Orthorhombic Cd2Hg2SSe2Te from first principles

This crystal was modelled from Cd4SSe2Te (Amm2; itself made from CdSe by substitution) by replacing 50% of the Cd by Zn in an ordered pattern, then replacing Zn by Hg.

Method
PBEsol: plane-wave DFT (our DFT code), gave the structure
HSE06: hybrid DFT (VASP), relaxed for itself
PET-OMat-S: machine-learned potential, relaxed for itself
r2SCAN: meta-GGA DFT (our DFT code), relaxed for itself

Computing times, on virtual CPUs of a shared Intel Xeon server
Method | k-points | One run
PBEsol (our DFT code) | 6×4×4 | 1.8 min on 1 CPU
r2SCAN (our DFT code) | 6×4×4 | 1.7 min on 1 CPU
TM (VASP) | 6×4×4 | not given
HSE12s (VASP) | 3×2×2 | not given
HSE06 (VASP) | 4×2×2 | not given
PET-OMat-S | n/a | under 1 s on 1 CPU
One run is the wall time to compute the 8-atom cell from scratch, at fixed geometry with those k-points, plus any analysis of its bands, orbitals and charges, which differs between methods. Semilocal runs correct the energies, forces and stresses of HSE06 (VASP) for a coarse k-mesh, and a single run's time leaves them out.

Spin-orbit coupling is left out of the properties listed below, though the crystal holds Hg and Te. The formation energy's elemental references include the S8 molecule. The HSE06 k-mesh is coarse, which can put its gap about 0.1 eV off.

Structure
{"space_group": "Amm2 (No. 38)", "abc_angstrom": [4.348, 8.719, 12.236], "angles": [90, 90, 90], "sites": [["S", "2b", 0.5, 0, 0.8759], ["Se", "4d", 0, 0.2477, 0.1266], ["Hg", "2a", 0, 0, 0.9947], ["Hg", "2a", 0, 0, 0.5082], ["Cd", "4e", 0.5, 0.2693, 0.2489], ["Te", "2b", 0.5, 0, 0.3701]]}

Cd has 1 S at 2.54, 2 Se at 2.65 and 1 Te at 2.78 Å.

Properties
Property | PBEsol | HSE06 | PET-OMat-S | r2SCAN
Band gap (eV) | 0.00 | 0.33 | n/a | 0.00
Formation energy (eV/atom) | −0.339 | −0.463 | −0.354 | −0.453
Volume per atom (Å³) | 28.99 | 29.81 | 30.93 | 29.78
Bulk modulus (GPa) | 50 | n/a | 41 | 49
Shear modulus (GPa) | 15 | n/a | 14 | 14
Debye temperature from elasticity (K) | 160 | n/a | 157 | 159

It has no band gap in PBEsol.

Stability
At 0 K, PBEsol finds no imaginary vibration at the zone centre.